Relaxed structures: Cu2CdSnSe4

In Cu2CdSnSe4, one Sn atom in 4 was replaced by Mn or Ni. All runs used one cell of 32 atoms, in which the atoms and the lattice relaxed.

Mn substituting for Sn in Cu2CdSnSe4 (I-42m), 1 in 4, spin-polarized, relaxed in r2SCAN (VASP):
{"group": "I-4m2", "cell": {"a": 8.247, "c": 22.787}, "sites": [["Cd", "4e", 0, 0, 0.2505], ["Cd", "4f", 0, 0.5, 0.0045], ["Cu", "16j", 0.2445, 0.2507, 0.3771], ["Mn", "2b", 0, 0, 0.5], ["Se", "8i", 0, 0.2345, 0.4327], ["Se", "8i", 0, 0.2458, 0.9302], ["Se", "8i", 0, 0.2555, 0.1793], ["Se", "8i", 0, 0.2561, 0.6788], ["Sn", "2a", 0, 0, 0], ["Sn", "2c", 0, 0.5, 0.25], ["Sn", "2d", 0, 0.5, 0.75]]}

Mn substituting for Sn in Cu2CdSnSe4 (I-42m), 1 in 4, spin-polarized, relaxed in PBEsol (VASP):
{"group": "I-4m2", "cell": {"a": 8.185, "c": 22.516}, "sites": [["Cd", "4e", 0, 0, 0.2482], ["Cd", "4f", 0, 0.5, 0.0039], ["Cu", "16j", 0.2437, 0.2488, 0.3775], ["Mn", "2b", 0, 0, 0.5], ["Se", "8i", 0, 0.2297, 0.4345], ["Se", "8i", 0, 0.2482, 0.9293], ["Se", "8i", 0, 0.2519, 0.6786], ["Se", "8i", 0, 0.2562, 0.1769], ["Sn", "2a", 0, 0, 0], ["Sn", "2c", 0, 0.5, 0.25], ["Sn", "2d", 0, 0.5, 0.75]]}

Ni substituting for Sn in Cu2CdSnSe4 (I-42m), 1 in 4, spin-polarized, relaxed in r2SCAN (VASP):
{"group": "I-4m2", "cell": {"a": 8.207, "c": 22.705}, "sites": [["Cd", "4e", 0, 0, 0.2479], ["Cd", "4f", 0, 0.5, 0.0058], ["Cu", "16j", 0.2413, 0.2484, 0.3785], ["Ni", "2b", 0, 0, 0.5], ["Se", "8i", 0, 0.2237, 0.4358], ["Se", "8i", 0, 0.2471, 0.9305], ["Se", "8i", 0, 0.2538, 0.6795], ["Se", "8i", 0, 0.2585, 0.1772], ["Sn", "2a", 0, 0, 0], ["Sn", "2c", 0, 0.5, 0.25], ["Sn", "2d", 0, 0.5, 0.75]]}

Ni substituting for Sn in Cu2CdSnSe4 (I-42m), 1 in 4, spin-polarized, relaxed in PBEsol (VASP) (doubtful):
{"group": "I-4m2", "cell": {"a": 8.162, "c": 22.403}, "sites": [["Cd", "4e", 0, 0, 0.2465], ["Cd", "4f", 0, 0.5, 0.0064], ["Cu", "16j", 0.2406, 0.2473, 0.3789], ["Ni", "2b", 0, 0, 0.5], ["Se", "8i", 0, 0.2216, 0.4369], ["Se", "8i", 0, 0.2499, 0.6787], ["Se", "8i", 0, 0.2501, 0.9297], ["Se", "8i", 0, 0.2578, 0.1752], ["Sn", "2a", 0, 0, 0], ["Sn", "2c", 0, 0.5, 0.25], ["Sn", "2d", 0, 0.5, 0.75]]}
